Relaxed structures from a DFT study of interstitial Si in ZnO (P63mc)

They can include metastable forms and reference structures, such as a clean host or a free molecule. Learned potentials proposed many of the starting structures, and made any amorphous part.

A periodic cell (O36SiZn36, charge +2), relaxed in r2SCAN:
73
Lattice="9.7064 0 0 4.8532 8.406 0 0 0 10.4233" pbc="T T T"
Zn 4.856 4.694 0.049
Zn 8.063 4.684 0.066
Zn 11.348 4.683 0.06
Zn 7.948 0.841 1.791
O 12.865 7.338 1.795
O 6.518 7.38 1.843
Zn 1.762 0.875 1.852
O 3.311 1.944 1.903
O 6.406 1.933 1.897
O 8.108 4.641 2.022
O 11.297 4.636 2.015
O 4.855 4.776 2.014
O 9.693 7.5 1.956
O 9.695 1.76 2.43
Zn 4.858 0.939 2.605
Zn 3.259 3.79 2.6
Zn 6.443 3.777 2.604
Zn 8.102 6.527 2.583
Zn 11.283 6.524 2.575
Zn 9.703 3.77 2.703
Zn 4.831 6.666 2.688
Si 9.667 0.672 3.747
O 11.346 6.603 4.548
O 4.853 0.962 4.577
O 3.195 3.68 4.563
O 6.51 3.678 4.567
O 8.058 6.593 4.554
O 1.306 0.999 4.721
O 9.711 3.832 4.683
O 4.851 6.397 4.71
O 8.389 1.035 4.783
Zn 3.189 1.84 5.167
Zn 6.518 1.841 5.184
Zn 4.855 4.518 5.202
Zn 8.036 4.737 5.194
Zn 11.386 4.748 5.187
Zn 9.699 7.481 5.159
Zn 6.451 7.391 5.271
Zn 12.958 7.39 5.272
Zn 9.755 2.299 5.803
O 3.18 1.841 7.15
O 9.691 7.461 7.117
O 6.502 1.839 7.168
O 4.842 4.58 7.164
O 8.071 4.661 7.166
O 11.314 4.653 7.159
O 6.467 7.462 7.225
O 12.931 7.455 7.225
Zn 4.838 0.919 7.7
O 9.709 1.892 7.659
Zn 4.848 6.441 7.72
Zn 3.211 3.72 7.794
Zn 6.467 3.72 7.798
Zn 8.107 6.526 7.787
Zn 11.276 6.524 7.767
Zn 1.701 0.854 7.918
Zn 8.007 0.861 7.893
Zn 9.688 3.961 7.956
O 4.849 0.898 9.679
O 4.858 6.492 9.678
O 8.137 6.495 9.742
O 11.253 6.49 9.722
O 3.239 3.787 9.767
O 6.466 3.784 9.771
Zn 9.713 1.893 9.941
O 9.702 3.784 9.899
O 1.664 0.908 9.991
O 8.049 0.908 9.981
Zn 3.364 1.95 10.331
Zn 6.34 1.948 10.322
Zn 6.479 7.305 10.303
Zn 12.921 7.288 10.256
Zn 9.702 7.472 10.411

A periodic cell (O36SiZn36, charge +4), relaxed in r2SCAN:
73
Lattice="9.7064 0 0 4.8532 8.406 0 0 0 10.4233" pbc="T T T"
Zn 6.542 1.827 0.107
Si 9.121 0.34 1.437
O 5.7 7.922 1.613
O 3.183 1.879 1.92
O 4.819 4.707 1.925
O 8.065 4.641 1.957
O 11.28 4.689 1.967
O 9.723 7.501 1.955
O 6.407 1.899 2.055
O 12.933 7.783 2.245
O 9.432 1.72 2.254
Zn 4.762 0.947 2.59
Zn 3.213 3.745 2.551
Zn 9.684 3.713 2.58
Zn 6.411 3.792 2.595
Zn 11.337 6.558 2.568
Zn 1.693 1.049 2.719
Zn 4.787 6.416 2.717
Zn 8.407 6.354 2.67
Zn 7.593 1.191 3.315
O 3.255 3.734 4.506
O 8.119 6.53 4.534
O 11.352 6.56 4.544
O 1.645 0.934 4.625
O 4.888 0.939 4.552
O 6.489 3.718 4.558
O 9.705 3.719 4.555
O 4.878 6.525 4.622
O 8.092 0.935 5.099
Zn 11.35 4.668 5.116
Zn 3.291 1.905 5.203
Zn 4.857 4.621 5.202
Zn 8.083 4.659 5.208
Zn 6.528 7.449 5.171
Zn 9.73 7.494 5.199
Zn 9.825 1.937 5.31
Zn 12.954 7.339 5.308
Zn 6.26 2.001 5.423
O 3.339 1.879 7.149
O 4.902 4.564 7.149
O 11.378 4.633 7.085
O 6.539 7.433 7.12
O 8.064 4.671 7.163
O 9.698 7.488 7.155
Zn 8.106 0.909 7.305
O 6.471 1.859 7.337
O 9.778 1.871 7.39
O 12.977 7.387 7.389
Zn 1.805 0.86 7.674
Zn 9.722 3.872 7.712
Zn 5.018 6.402 7.673
Zn 11.209 6.444 7.723
Zn 3.257 3.723 7.81
Zn 8.128 6.518 7.817
Zn 4.859 0.897 7.9
Zn 6.505 3.729 7.905
Zn 9.889 1.947 9.617
Zn 12.984 7.274 9.612
O 1.767 0.906 9.668
O 9.732 3.808 9.722
O 4.971 6.428 9.667
O 11.287 6.495 9.728
O 3.263 3.735 9.779
O 8.136 6.524 9.8
O 4.971 0.926 9.855
O 6.555 3.642 9.862
Zn 6.527 7.452 10.228
O 8.479 0.71 10.391
Zn 3.32 1.873 10.372
Zn 4.911 4.606 10.376
Zn 8.121 4.668 10.408
Zn 11.371 4.653 10.416
Zn 9.738 7.47 10.407

A periodic cell (O36SiZn36, charge +3, atomic moments summing to 0.7 μB), relaxed in r2SCAN:
73
Lattice="9.7064 0 0 4.8532 8.406 0 0 0 10.4233" pbc="T T T"
Zn 4.851 4.67 0.006
Zn 8.061 4.675 0.063
Zn 11.35 4.677 0.06
Zn 1.777 0.886 1.787
Zn 7.914 0.888 1.78
O 3.315 1.947 1.885
O 6.376 1.951 1.876
O 6.494 7.398 1.884
O 12.906 7.399 1.881
O 8.107 4.633 2.022
O 11.292 4.634 2.018
O 4.843 4.727 1.974
O 9.701 7.494 1.958
O 9.699 1.692 2.435
Zn 4.849 0.934 2.598
Zn 3.245 3.775 2.6
Zn 6.44 3.776 2.598
Zn 8.109 6.525 2.581
Zn 11.291 6.525 2.579
Zn 4.844 6.58 2.618
Zn 9.7 3.762 2.693
Si 9.693 0.704 3.785
O 4.856 0.953 4.568
O 3.208 3.711 4.564
O 6.496 3.713 4.562
O 4.853 6.53 4.63
O 8.077 6.578 4.553
O 11.337 6.577 4.551
O 1.32 0.969 4.722
O 8.373 0.969 4.738
O 9.704 3.77 4.668
Zn 3.226 1.871 5.166
Zn 6.491 1.873 5.171
Zn 4.854 4.609 5.166
Zn 8.054 4.727 5.196
Zn 11.359 4.728 5.193
Zn 9.71 7.478 5.178
Zn 6.503 7.371 5.318
Zn 12.912 7.364 5.323
Zn 9.727 2.284 5.83
O 3.18 1.845 7.137
O 6.5 1.841 7.144
O 4.84 4.62 7.123
O 9.701 7.45 7.135
O 8.082 4.659 7.163
O 11.302 4.652 7.16
O 6.479 7.455 7.254
O 12.927 7.451 7.258
Zn 4.836 0.914 7.692
O 9.698 1.867 7.664
Zn 3.22 3.732 7.764
Zn 6.457 3.73 7.762
Zn 4.853 6.458 7.757
Zn 8.122 6.516 7.818
Zn 11.277 6.511 7.814
Zn 1.716 0.854 7.925
Zn 7.973 0.856 7.918
Zn 9.688 3.953 7.968
O 4.849 0.897 9.668
O 3.228 3.787 9.736
O 6.472 3.792 9.735
O 4.852 6.497 9.712
O 8.137 6.497 9.772
O 11.275 6.498 9.769
Zn 9.709 1.888 9.93
O 9.704 3.776 9.908
O 1.661 0.905 9.999
O 8.045 0.91 9.999
Zn 3.372 1.962 10.306
Zn 6.33 1.964 10.293
Zn 6.48 7.299 10.315
Zn 12.932 7.301 10.313
Zn 9.708 7.479 10.414

A periodic cell (O36SiZn36, charge +4), relaxed in r2SCAN:
73
Lattice="9.7064 0 0 4.8532 8.406 0 0 0 10.4233" pbc="T T T"
Zn 9.624 7.463 -0.001
Zn 6.341 2.126 0.321
Zn 13.074 7.281 0.324
O 3.254 1.912 1.874
O 4.852 4.7 1.91
O 8.102 4.716 1.902
O 11.342 4.709 1.872
O 6.491 7.505 1.898
O 9.693 7.499 1.928
O 9.76 1.93 2.021
Zn 8.111 0.981 2.139
O 6.428 1.933 2.3
O 12.949 7.451 2.302
Zn 1.671 0.944 2.522
Zn 3.239 3.772 2.54
Zn 9.717 3.822 2.527
Zn 4.725 0.9 2.602
Zn 6.486 3.931 2.612
Zn 5.007 6.498 2.611
Zn 11.198 6.489 2.593
Zn 8.077 6.561 2.574
O 1.641 0.926 4.515
O 3.248 3.778 4.519
O 9.685 3.812 4.519
O 8.087 6.571 4.538
O 4.802 0.928 4.59
Zn 6.379 1.957 4.635
O 6.475 3.832 4.592
O 4.905 6.544 4.589
O 11.261 6.549 4.583
Zn 12.941 7.401 4.609
Zn 9.858 1.989 4.934
O 8.045 0.938 5.147
Zn 3.211 1.932 5.145
Zn 11.34 4.673 5.145
Zn 4.831 4.693 5.246
Zn 8.097 4.74 5.202
Zn 6.502 7.493 5.197
Zn 9.666 7.484 5.204
Si 8.104 0.979 6.81
O 9.498 1.785 7.117
O 3.156 1.915 7.124
O 11.298 4.619 7.124
O 4.858 4.711 7.213
O 8.069 4.673 7.161
O 6.429 7.506 7.158
O 9.714 7.508 7.191
O 6.751 1.71 7.395
O 12.908 7.857 7.413
Zn 4.697 0.969 7.692
Zn 11.228 6.417 7.714
Zn 1.57 0.936 7.78
Zn 9.652 3.744 7.78
Zn 3.238 3.766 7.784
Zn 6.478 3.76 7.82
Zn 8.039 6.547 7.76
Zn 4.841 6.589 7.821
Zn 6.879 0.259 9.015
O 1.619 0.988 9.727
O 5.013 0.958 9.708
O 3.252 3.774 9.737
O 9.724 3.762 9.728
O 8.082 6.569 9.717
O 11.392 6.707 9.721
O 6.48 3.761 9.783
O 4.849 6.582 9.784
Zn 3.245 1.912 10.339
Zn 11.343 4.699 10.338
O 8.015 0.924 10.412
Zn 9.754 1.93 10.41
Zn 4.861 4.707 10.364
Zn 8.112 4.716 10.36
Zn 6.491 7.522 10.357

A periodic cell (O36SiZn36, charge +4), relaxed in r2SCAN:
73
Lattice="9.7064 0 0 4.8532 8.406 0 0 0 10.4233" pbc="T T T"
Zn 6.424 1.882 0.043
Zn 3.273 0.452 1.239
O 9.701 1.901 1.943
O 4.835 4.715 1.94
O 8.078 4.682 1.927
O 11.325 4.697 1.938
O 12.944 7.506 1.945
O 6.568 7.64 1.879
O 9.631 7.599 1.94
O 6.452 1.881 1.999
Zn 11.338 6.561 2.549
Zn 8.091 0.957 2.571
O 3.243 1.813 2.59
Zn 3.231 3.814 2.604
Zn 6.457 3.775 2.56
Zn 9.692 3.774 2.572
Zn 8.064 6.462 2.634
Zn 4.851 6.58 2.553
Zn 1.34 0.961 2.899
Zn 5.117 0.94 2.97
O 8.102 0.966 4.539
O 6.476 3.776 4.522
O 9.688 3.766 4.537
O 4.871 6.601 4.507
O 11.327 6.587 4.506
O 3.238 3.826 4.647
O 8.063 6.551 4.564
O 1.564 0.946 4.835
Zn 3.221 1.923 4.771
O 4.893 0.937 4.935
Zn 4.906 4.746 5.133
Zn 11.274 4.729 5.133
Zn 6.616 1.992 5.237
Zn 8.081 4.679 5.204
Zn 9.702 7.34 5.211
Zn 12.951 7.508 5.16
Zn 9.62 1.964 5.266
Zn 6.465 7.422 5.256
O 4.886 4.689 7.127
O 11.261 4.681 7.13
O 12.927 7.499 7.138
Zn 4.923 0.898 7.211
O 6.496 1.927 7.21
O 9.648 1.911 7.239
O 8.064 4.679 7.167
O 6.466 7.431 7.24
O 9.686 7.418 7.207
Zn 3.225 3.903 7.49
Zn 1.461 0.867 7.566
Zn 8.048 0.922 7.845
O 3.261 1.865 7.774
Zn 6.471 3.776 7.833
Zn 9.659 3.781 7.822
Zn 4.791 6.534 7.769
Zn 8.08 6.5 7.826
Zn 11.348 6.538 7.765
Si 3.221 1.92 9.436
O 4.789 6.498 9.75
O 11.377 6.487 9.748
O 8.043 0.956 9.816
O 3.215 3.51 9.779
O 6.428 3.712 9.795
O 9.703 3.748 9.781
O 8.077 6.564 9.811
O 1.847 1.093 9.86
O 4.478 1.081 10.077
Zn 9.781 7.303 10.347
Zn 6.38 7.365 10.308
Zn 9.661 1.913 10.416
Zn 4.838 4.64 10.415
Zn 8.061 4.645 10.395
Zn 11.314 4.628 10.41
Zn 12.936 7.495 10.416

A periodic cell (O36SiZn36, charge +2), relaxed in r2SCAN:
73
Lattice="9.7064 0 0 4.8532 8.406 0 0 0 10.4233" pbc="T T T"
Zn 6.457 7.435 0.025
Zn 3.262 1.873 0.069
Zn 9.74 1.873 0.052
Zn 11.349 4.715 0.063
O 12.78 7.545 1.845
O 4.79 4.51 1.919
O 9.732 1.806 2.027
O 6.485 1.882 1.958
O 8.124 4.628 1.996
O 11.334 4.665 2.04
O 9.744 7.529 1.971
O 3.134 1.712 2.054
O 6.37 7.2 2.087
Zn 8.206 6.521 2.202
Zn 4.429 6.351 2.32
Zn 6.465 3.708 2.536
Zn 1.544 0.745 2.648
Zn 8.066 0.937 2.613
Zn 4.869 0.985 2.615
Zn 3.177 3.594 2.644
Zn 9.741 3.674 2.629
Zn 11.282 6.526 2.653
Zn 6.272 6.138 3.963
O 4.429 6.179 4.338
O 6.498 4.048 4.542
O 1.078 0.209 4.559
O 8.078 0.981 4.572
O 5.07 1.094 4.552
O 3.133 3.498 4.628
O 9.718 3.689 4.612
O 11.263 6.537 4.614
O 7.889 6.76 4.835
Zn 12.971 7.51 5.148
Zn 9.718 1.809 5.241
Zn 6.601 2.07 5.199
Zn 11.345 4.658 5.222
Zn 4.644 4.49 5.33
Zn 8.227 4.672 5.348
Zn 9.894 7.698 5.288
Zn 3.402 1.756 5.427
Si 7.152 8.13 5.554
O 13.022 7.542 7.126
O 6.62 7.598 7.06
O 9.818 1.908 7.195
O 6.559 1.978 7.16
O 4.907 4.749 7.223
O 11.378 4.724 7.187
O 9.779 7.571 7.246
O 8.176 4.752 7.273
O 3.366 2.021 7.415
Zn 4.92 6.631 7.748
Zn 8.156 1.002 7.771
Zn 6.525 3.812 7.839
Zn 11.41 6.587 7.77
Zn 4.977 1.039 7.9
Zn 9.801 3.765 7.864
Zn 3.266 3.872 7.943
Zn 8.233 6.588 7.939
Zn 1.723 1.112 7.96
O 8.139 0.994 9.739
O 11.353 6.532 9.743
O 4.873 6.553 9.739
O 9.772 3.727 9.83
O 6.514 3.775 9.796
O 1.646 0.889 9.887
O 4.903 0.991 9.861
O 3.229 3.741 9.895
O 8.137 6.56 9.906
Zn 12.941 7.536 10.292
Zn 6.542 1.909 10.42
Zn 8.151 4.628 10.398
Zn 4.875 4.665 10.364
Zn 9.824 7.538 10.396

A periodic cell (O70SiZn70, charge +4), relaxed in r2SCAN:
141
Lattice="9.7064 5.604 -5.2116 3.2355 11.208 5.2116 11.3242 -2.802 5.2116" pbc="T T T"
O 8.045 4.748 -3.192
O 11.295 4.687 -3.214
O 9.646 7.509 -3.236
Zn 6.503 3.712 -2.556
Zn 9.679 3.759 -2.61
Zn 8.075 6.591 -2.566
Zn 11.281 6.551 -2.626
O 1.642 0.952 -0.555
O 12.922 3.726 -0.646
O 16.122 3.692 -0.646
O 6.462 3.779 -0.575
O 9.709 3.757 -0.625
Zn 17.795 4.541 -0.568
O 14.494 6.515 -0.643
O 8.087 6.561 -0.616
O 11.291 6.564 -0.649
O 9.683 9.367 -0.614
O 12.927 9.382 -0.634
O 11.312 12.135 -0.593
Zn 16.064 7.541 -0.549
O 14.533 12.145 -0.529
O 12.929 14.922 -0.53
O 17.765 6.519 -0.112
Zn 12.878 7.521 -0.057
Zn 3.241 1.923 0.02
Zn 6.43 1.924 0.039
Zn 9.782 1.912 -0.036
Zn 12.975 1.861 -0.039
Zn 14.515 4.645 -0.049
Zn 8.119 4.689 -0.009
Zn 11.333 4.703 -0.039
Zn 4.849 4.755 -0.019
Zn 9.711 7.499 0.025
Zn 14.534 10.278 0.047
Zn 8.096 10.278 0.09
Zn 11.31 10.284 0.059
Zn 12.906 13.056 0.095
Zn 6.606 7.367 0.292
Si 17.832 6.564 1.558
O 16.218 1.805 1.932
O 12.992 1.887 1.947
O 4.797 4.733 1.943
O 11.361 4.707 1.946
O 19.225 7.367 1.875
O 12.904 7.543 1.934
O 4.82 -0.948 1.979
O 3.187 1.921 1.994
O 9.759 1.899 2.011
O 8.096 4.711 1.965
O 14.593 4.692 1.95
O 9.692 7.5 1.996
O 14.598 10.207 2.018
O 17.795 10.21 1.975
O 11.32 10.297 2.044
O 16.177 13.049 1.997
O 9.722 13.067 2.043
Zn 8.119 0.953 2.149
O 6.449 1.897 2.147
O 17.767 5.014 2.12
O 16.454 7.29 2.105
O 8.097 10.283 2.066
O 12.918 13.066 2.077
O 6.454 7.426 2.185
Zn 4.74 0.903 2.537
Zn 11.397 0.92 2.534
Zn 16.089 3.587 2.487
Zn 9.728 3.808 2.534
Zn 6.44 3.873 2.53
Zn 14.385 6.54 2.484
Zn 14.567 0.906 2.592
Zn 12.93 3.734 2.585
Zn 3.192 3.787 2.604
Zn 11.299 6.561 2.59
Zn 16.209 9.318 2.645
Zn 14.565 12.115 2.602
Zn 17.784 12.103 2.585
Zn 16.126 14.919 2.583
Zn 4.79 6.54 2.732
Zn 8.137 6.54 2.706
Zn 21.027 6.523 2.656
Zn 6.473 9.344 2.654
Zn 19.395 9.347 2.657
Zn 9.709 9.35 2.672
Zn 12.934 9.386 2.656
Zn 8.095 12.146 2.669
Zn 11.316 12.14 2.73
Zn 16.552 5.822 3.704
O 9.763 -1.901 4.543
O 11.378 0.897 4.53
O 6.469 3.804 4.544
O 9.699 3.801 4.531
O 16.227 3.893 4.487
O 14.722 6.509 4.484
O 14.595 0.985 4.563
O 12.94 3.738 4.558
O 11.385 6.545 4.562
O 6.471 9.343 4.628
O 12.972 9.315 4.637
O 16.196 9.333 4.594
O 19.424 9.307 4.598
O 14.58 12.136 4.586
O 17.801 12.102 4.561
O 21.06 12.11 4.578
O 8.115 6.553 4.657
O 9.73 9.336 4.66
O 8.094 12.168 4.656
O 11.32 12.143 4.78
Zn 9.931 1.998 4.989
O 17.742 6.508 5.009
Zn 11.343 -0.951 5.226
Zn 12.975 1.87 5.207
Zn 8.082 4.698 5.226
Zn 11.34 4.7 5.209
Zn 13.012 7.43 5.188
Zn 6.467 7.485 5.231
Zn 9.757 7.45 5.23
Zn 4.859 10.268 5.232
Zn 8.081 10.273 5.202
Zn 14.59 10.293 5.203
Zn 17.822 10.268 5.236
Zn 19.424 12.998 5.154
Zn 14.496 4.639 5.283
Zn 11.35 10.215 5.253
Zn 21.033 10.257 5.27
Zn 22.638 13.055 5.262
Zn 16.16 7.647 5.5
O 12.865 1.877 7.172
O 11.291 4.602 7.174
O 14.531 4.656 7.213
O 9.728 7.407 7.205
O 12.967 7.394 7.151
O 14.599 10.263 7.177
O 17.809 10.255 7.206
O 16.127 7.485 7.394
O 11.336 10.244 7.368
Zn 13.048 9.244 7.741
Zn 9.616 9.26 7.744
Zn 11.347 6.477 7.816
Zn 12.914 3.721 7.872
Zn 14.528 6.485 7.942
Zn 16.204 9.384 7.918

A periodic cell (O70SiZn70, charge +4), relaxed in r2SCAN:
141
Lattice="9.7064 5.604 -5.2116 3.2355 11.208 5.2116 11.3242 -2.802 5.2116" pbc="T T T"
O 8.077 4.664 -3.169
O 9.7 7.481 -3.192
O 11.333 4.662 -3.13
Zn 6.462 3.72 -2.581
Zn 9.691 3.707 -2.594
Zn 8.068 6.54 -2.607
Zn 11.264 6.518 -2.563
O 1.64 0.933 -0.559
O 6.483 3.687 -0.6
O 9.695 3.691 -0.612
O 12.933 3.655 -0.616
O 16.203 3.675 -0.62
O 8.075 6.541 -0.63
O 9.654 9.367 -0.643
O 12.918 9.395 -0.586
O 11.314 12.177 -0.611
O 11.299 6.518 -0.504
O 14.566 6.506 -0.469
Zn 12.926 7.503 -0.424
O 12.987 14.941 -0.426
Zn 14.564 4.54 -0.062
Zn 16.263 7.523 -0.098
Zn 14.595 10.323 -0.069
Zn 6.483 1.83 0.029
Zn 9.704 1.824 -0.016
Zn 12.914 1.784 0.019
Zn 4.882 4.622 -0.019
Zn 11.32 4.581 -0.041
Zn 17.805 4.638 0.006
Zn 8.085 4.667 -0.041
Zn 6.501 7.503 -0.002
Zn 9.641 7.516 -0.037
Zn 8.03 10.3 -0.011
Zn 11.245 10.309 -0.031
Zn 3.243 1.859 0.108
Zn 12.944 13.052 0.079
O 8.075 4.694 1.943
O 16.218 7.52 1.914
O 19.42 7.524 1.944
O 14.633 10.291 1.925
O 17.831 10.291 1.939
O 16.18 13.07 1.943
O 4.87 -0.948 2.027
O 9.709 1.817 1.956
O 12.929 1.804 1.994
O 16.146 1.838 2.043
O 6.472 1.861 2.017
O 11.319 4.603 1.983
O 14.548 4.597 1.966
O 1.597 4.694 1.979
O 4.823 4.732 1.965
O 17.794 4.707 1.978
Zn 14.67 6.469 2.045
O 6.435 7.516 1.97
O 9.66 7.513 1.969
O 8.061 10.304 1.96
O 11.266 10.288 1.957
O 12.933 13.029 2.037
O 9.673 13.051 2.041
O 3.234 1.869 2.143
Zn 11.168 6.448 2.287
Zn 12.954 9.606 2.392
Zn 9.631 3.674 2.515
Zn 6.452 3.763 2.537
O 12.963 7.458 2.491
Zn 4.894 0.902 2.626
Zn 8.098 0.887 2.568
Zn 11.304 0.881 2.613
Zn 12.934 3.654 2.567
Zn 16.23 3.708 2.561
Zn 3.231 3.8 2.589
Zn 8.026 6.543 2.581
Zn 21 6.549 2.593
Zn 4.823 6.599 2.574
Zn 17.821 6.567 2.601
Zn 6.482 9.369 2.635
Zn 9.647 9.379 2.603
Zn 16.238 9.363 2.6
Zn 19.435 9.376 2.576
Zn 17.77 12.144 2.606
Zn 14.592 12.164 2.614
Zn 16.192 14.91 2.613
Zn 14.542 0.884 2.658
Zn 8.051 12.145 2.678
Zn 11.288 12.162 2.65
Zn 20.863 12.225 2.863
Si 12.952 7.524 4.163
O 8.087 0.885 4.543
O 9.626 3.7 4.507
O 16.25 3.709 4.546
O 6.461 3.761 4.519
O 4.837 6.578 4.538
O 12.945 9.124 4.507
O 19.42 9.351 4.533
O 9.724 -1.881 4.633
O 11.318 0.924 4.589
O 14.552 0.915 4.641
O 12.934 3.755 4.571
O 8.137 6.547 4.556
O 17.713 6.562 4.574
O 11.596 6.689 4.628
O 6.488 9.349 4.606
O 9.72 9.317 4.572
O 16.159 9.304 4.561
O 11.328 12.065 4.614
O 14.535 12.053 4.579
O 17.776 12.106 4.575
O 14.245 6.684 4.738
O 8.073 12.128 4.654
O 20.997 12.118 4.758
Zn 11.214 4.483 5.095
Zn 14.646 4.468 5.111
Zn 9.678 1.815 5.183
Zn 12.925 1.834 5.212
Zn 8.057 4.689 5.183
Zn 6.484 7.473 5.18
Zn 9.707 7.485 5.216
Zn 11.301 10.232 5.239
Zn 17.796 10.244 5.215
Zn 11.33 -0.944 5.25
Zn 16.149 7.495 5.27
Zn 14.599 10.236 5.257
Zn 21 10.236 5.3
Zn 4.921 10.293 5.328
Zn 8.106 10.256 5.251
Zn 19.345 13.039 5.297
Zn 22.643 13.077 5.282
Zn 12.952 5.982 6.277
O 11.414 4.798 7.068
O 14.46 4.789 7.1
O 9.692 7.461 7.169
O 16.172 7.486 7.217
O 11.352 10.215 7.181
O 14.548 10.216 7.196
O 17.781 10.253 7.186
O 12.931 7.387 7.545
Zn 9.726 9.324 7.831
Zn 12.923 3.696 7.884
Zn 12.95 9.311 7.869
Zn 16.191 9.357 7.893
Zn 14.706 6.631 8.104

A periodic cell (O36SiZn36, charge +4), relaxed in HSE06:
73
Lattice="9.7064 0 0 4.8532 8.406 0 0 0 10.4233" pbc="T T T"
Zn 6.337 2.122 0.307
Zn 13.068 7.278 0.314
O 3.256 1.906 1.875
O 4.855 4.702 1.913
O 8.1 4.72 1.915
O 11.342 4.713 1.879
O 6.492 7.507 1.914
O 9.694 7.499 1.92
O 9.759 1.931 2.006
Zn 8.117 0.985 2.118
O 6.437 1.934 2.284
O 12.953 7.459 2.292
Zn 1.666 0.951 2.521
Zn 3.242 3.769 2.538
Zn 9.716 3.818 2.523
Zn 4.735 0.9 2.591
Zn 6.487 3.928 2.615
Zn 5.004 6.501 2.614
Zn 11.203 6.499 2.587
Zn 8.081 6.566 2.584
O 1.637 0.938 4.515
O 3.245 3.775 4.522
O 9.69 3.802 4.516
O 4.805 0.932 4.583
Zn 6.381 1.954 4.619
O 6.474 3.822 4.592
O 4.9 6.55 4.59
O 11.268 6.546 4.577
O 8.082 6.569 4.551
Zn 12.939 7.405 4.601
Zn 9.851 1.985 4.929
Zn 3.211 1.929 5.148
Zn 11.337 4.672 5.149
O 8.041 0.938 5.156
Zn 4.832 4.693 5.232
Zn 8.099 4.731 5.199
Zn 6.497 7.502 5.199
Zn 9.669 7.482 5.195
Si 8.105 0.979 6.817
O 9.503 1.784 7.103
O 3.164 1.913 7.133
O 11.297 4.631 7.135
O 4.856 4.707 7.206
O 8.071 4.678 7.165
O 6.435 7.504 7.165
O 9.71 7.507 7.18
O 6.746 1.706 7.394
O 12.908 7.854 7.414
Zn 4.693 0.954 7.7
Zn 11.217 6.429 7.711
Zn 1.574 0.934 7.787
Zn 9.652 3.744 7.787
Zn 3.234 3.767 7.796
Zn 6.484 3.767 7.829
Zn 4.852 6.586 7.83
Zn 8.047 6.551 7.773
Zn 6.876 0.263 9.004
O 1.619 0.98 9.733
O 5.016 0.956 9.707
O 3.244 3.773 9.749
O 9.718 3.763 9.733
O 8.085 6.569 9.731
O 11.397 6.711 9.711
O 6.477 3.764 9.792
O 4.849 6.579 9.793
Zn 3.24 1.91 10.339
Zn 11.334 4.698 10.343
O 8.008 0.918 10.407
Zn 9.75 1.927 10.397
Zn 4.856 4.704 10.364
Zn 8.107 4.716 10.371
Zn 6.49 7.515 10.37
Zn 9.634 7.465 10.411

A periodic cell (O36SiZn36, charge +2), relaxed in HSE06:
73
Lattice="9.7064 0 0 4.8532 8.406 0 0 0 10.4233" pbc="T T T"
Zn 4.851 4.697 0.035
Zn 8.063 4.682 0.07
Zn 11.341 4.683 0.066
Zn 7.963 0.834 1.791
Zn 1.747 0.861 1.84
O 12.86 7.341 1.788
O 6.532 7.373 1.826
O 3.297 1.928 1.899
O 6.417 1.916 1.891
O 8.108 4.639 2.028
O 11.29 4.633 2.024
O 4.854 4.763 2.002
O 9.698 7.496 1.956
O 9.7 1.76 2.444
Zn 4.858 0.94 2.597
Zn 3.258 3.784 2.597
Zn 6.444 3.768 2.599
Zn 8.104 6.527 2.587
Zn 11.292 6.525 2.582
Zn 9.698 3.766 2.719
Zn 4.835 6.67 2.687
Si 9.67 0.676 3.764
O 4.852 0.959 4.573
O 3.194 3.687 4.564
O 6.506 3.686 4.566
O 8.057 6.596 4.565
O 11.351 6.605 4.561
O 1.317 1.012 4.729
O 9.707 3.838 4.697
O 4.851 6.394 4.723
O 8.379 1.041 4.785
Zn 3.199 1.853 5.164
Zn 6.509 1.854 5.173
Zn 4.853 4.524 5.201
Zn 8.033 4.736 5.195
Zn 11.379 4.747 5.187
Zn 9.702 7.479 5.161
Zn 6.439 7.389 5.263
Zn 12.971 7.392 5.268
Zn 9.737 2.287 5.778
O 3.189 1.839 7.149
O 9.695 7.459 7.123
O 6.499 1.84 7.16
O 4.846 4.578 7.168
O 8.076 4.659 7.172
O 11.32 4.653 7.163
O 6.47 7.463 7.221
O 12.927 7.459 7.226
O 9.706 1.897 7.639
Zn 4.844 0.916 7.713
Zn 4.849 6.444 7.718
Zn 3.218 3.72 7.804
Zn 6.471 3.72 7.808
Zn 8.107 6.527 7.791
Zn 11.281 6.524 7.778
Zn 1.7 0.857 7.905
Zn 8.003 0.865 7.886
Zn 9.696 3.96 7.957
O 4.849 0.909 9.691
O 4.857 6.495 9.674
O 8.135 6.494 9.745
O 11.255 6.489 9.731
O 3.23 3.783 9.777
O 6.468 3.782 9.78
Zn 9.706 1.897 9.923
O 9.7 3.781 9.895
O 1.653 0.917 9.98
O 8.054 0.91 9.977
Zn 6.348 1.947 10.318
Zn 3.355 1.95 10.327
Zn 6.478 7.309 10.293
Zn 12.922 7.291 10.258
Zn 9.701 7.474 10.405
